TiHfNbC3 (P3m1)

The starting structure is that of TiC (Fm-3m), with 1/3 of the Ti replaced by Nb and 1/3 of the Ti replaced by Hf in one ordered arrangement.

Method
Structure relaxed by PBEsol in the program Quantum ESPRESSO. Relaxed separately: the machine-learned potential PET-MAD-S 1.6.

Computing times, on virtual CPUs of a shared server
Method | k-points | One run
PBEsol (Quantum ESPRESSO) | 14×14×5 | 62 s on 6 CPUs
SCAN (VASP) | 14×14×5 | not given
PET-MAD-S 1.6 | n/a | under 1 s on 1 CPU
One run is the wall time to compute the 6-atom cell from scratch, at fixed geometry with those k-points, plus any analysis of its bands, orbitals and charges, which differs between methods.

The density of states is a broadened average over interpolated bands, and can be 20% or more from the value at the Fermi level itself. The formation energy's elemental references include diamond-cubic C. The k-mesh alone can make changes of about 3% in the density of states, so its trend here is hardly resolved.

Structure
The crystal is trigonal (P3m1). Its primitive cell in JSON:
{"lattice_angstrom": [[1.5762, -2.7301, 0.0], [-3.1524, 0.0, 0.0], [0.0, 0.0, -7.6954]], "species": ["C", "C", "C", "Ti", "Nb", "Hf"], "fractional": [[0.3333, 0.6667, 0.1783], [0.0, 0.0, 0.4949], [0.6667, 0.3333, 0.826], [0.6667, 0.3333, 0.3367], [0.3333, 0.6667, 0.6591], [0.0, 0.0, 0.0049]]}

Properties
Property | Method and value
Formation energy (eV/atom) | PBEsol gives −0.864, PET-MAD-S 1.6 gives −0.967
Bulk modulus (GPa) | PET-MAD-S 1.6 gives 255
Density of states within 0.4 eV of E_F (states/eV per atom) | PBEsol gives 0.26

Stability
At 0 K, PET-MAD-S 1.6 finds no imaginary vibration in a supercell of 24 atoms.